Relaxed structures: La2Ir4CuAs3

One point defect at a time was put into La2Ir4CuAs3: La vacancy; As interstitial. The perfect cell has 30 atoms. Its lattice was held, and the atoms relaxed.

A neutral La vacancy in La2Ir4CuAs3 (P-4m2), 30-atom cell, relaxed in r2SCAN:
29
Lattice="4.2276 4.2276 0 -8.4551 4.2276 0 0 0 10.2203" pbc="T T T"
Ir -2.125 2.103 0.006
Ir 2.125 2.125 0.006
Ir -4.228 4.228 0.006
Ir -2.114 6.341 0
As -2.07 4.198 1.407
As 2.114 4.228 1.436
As -6.385 4.257 1.407
La -4.214 2.112 2.674
La -4.241 6.343 2.674
Ir -6.319 4.198 3.8
Ir 2.114 4.228 3.818
Ir -2.136 4.257 3.8
As 0.005 0.062 5.047
Cu -2.042 2.122 5.047
Cu 2.042 2.105 5.047
As -0.005 4.165 5.047
As -4.228 4.228 5.123
Cu -2.114 6.341 5.137
Ir -4.178 2.091 6.409
Ir -4.277 6.364 6.409
Ir 0 2.114 6.504
La 2.114 4.228 7.529
La -6.354 4.217 7.551
La -2.101 4.238 7.551
As -4.22 2.111 8.834
As -4.235 6.345 8.834
As 0 2.114 8.886
Ir 0.019 4.241 10.219
Ir 4.209 4.214 10.219

A neutral La vacancy in La2Ir4CuAs3 (P-4m2), 30-atom cell, relaxed in PBEsol:
29
Lattice="4.1942 4.1942 0 -8.3885 4.1942 0 0 0 10.175" pbc="T T T"
Ir -2.111 2.088 0.002
Ir -4.194 4.194 0.008
Ir -6.278 6.301 0.002
Ir -2.097 6.291 0.001
As -6.332 4.22 1.4
As -2.056 4.168 1.4
As 2.097 4.194 1.427
La -4.181 2.098 2.665
La -4.207 6.29 2.665
Ir -6.27 4.164 3.783
Ir -2.118 4.225 3.783
Ir 2.097 4.194 3.8
As 0.006 0.061 5.031
Cu -2.03 2.106 5.03
Cu 2.03 2.088 5.03
As -0.006 4.133 5.031
As -4.194 4.194 5.103
Cu -2.097 6.291 5.118
Ir -4.143 2.074 6.378
Ir -4.246 6.315 6.378
Ir 0 2.097 6.475
La -6.303 4.183 7.518
La -2.085 4.205 7.518
La 2.097 4.194 7.498
As -4.19 2.097 8.787
As 0 2.097 8.844
As -4.199 6.292 8.787
Ir 0.018 4.209 10.172
Ir 4.177 4.179 10.172

A neutral As interstitial in La2Ir4CuAs3 (P-4m2), 30-atom cell, relaxed in r2SCAN:
31
Lattice="4.2276 4.2276 0 -8.4551 4.2276 0 0 0 10.2203" pbc="T T T"
Ir -2.105 2.134 0.012
As -2.048 4.295 1.324
As -6.27 4.259 1.389
As 2.196 4.251 1.388
La -4.171 2.215 2.535
La 0.069 2.169 2.508
La -4.117 6.371 2.55
Ir -2.074 4.281 3.666
Ir -6.224 4.319 3.798
Ir 2.182 4.254 3.755
As -8.372 4.226 4.94
As -0.014 4.506 4.881
Cu -2.153 2.161 4.963
As -4.058 4.249 5.047
As -6.189 6.396 5.044
Cu -2 6.385 5.029
Cu -0.026 2.416 5.79
Ir -4.162 2.169 6.425
Ir -4.088 6.418 6.355
Ir -0.049 0.557 7.331
La 1.725 4.039 7.45
La -2.036 4.236 7.527
La -5.938 4.257 7.56
As -4.138 2.154 8.803
As -4.093 6.425 8.765
As 0.034 2.162 9.075
Ir -8.365 4.223 10.206
Ir -4.141 4.262 10.189
Ir 0.064 4.318 10.204
Ir -6.193 6.351 10.196
Ir -2.025 6.369 10.151

A neutral As interstitial in La2Ir4CuAs3 (P-4m2), 30-atom cell, relaxed in PBEsol:
31
Lattice="4.1942 4.1942 0 -8.3885 4.1942 0 0 0 10.175" pbc="T T T"
Ir -2.079 2.117 0.011
Ir 0.064 4.287 0.001
As -2.037 4.263 1.321
As -6.219 4.233 1.376
As 2.18 4.212 1.379
La 0.061 2.148 2.502
La -4.138 2.191 2.517
La -4.084 6.326 2.537
Ir -2.056 4.233 3.653
Ir 2.158 4.216 3.738
Ir -6.173 4.276 3.77
As -8.306 4.208 4.912
As -0.012 4.463 4.865
Cu -2.135 2.137 4.961
As -4.032 4.208 5.018
As -6.151 6.338 5.029
Cu -1.977 6.327 4.997
Cu -0.025 2.397 5.807
Ir -4.044 6.358 6.311
Ir -4.138 2.149 6.402
Ir -0.036 0.51 7.307
La 1.706 4.02 7.42
La -5.869 4.226 7.532
La -2.022 4.203 7.499
As -4.064 6.384 8.715
As -4.101 2.14 8.77
As 0.028 2.169 8.991
Ir -4.11 4.239 10.144
Ir -6.153 6.312 10.139
Ir -2.014 6.328 10.108
Ir -8.301 4.207 10.157
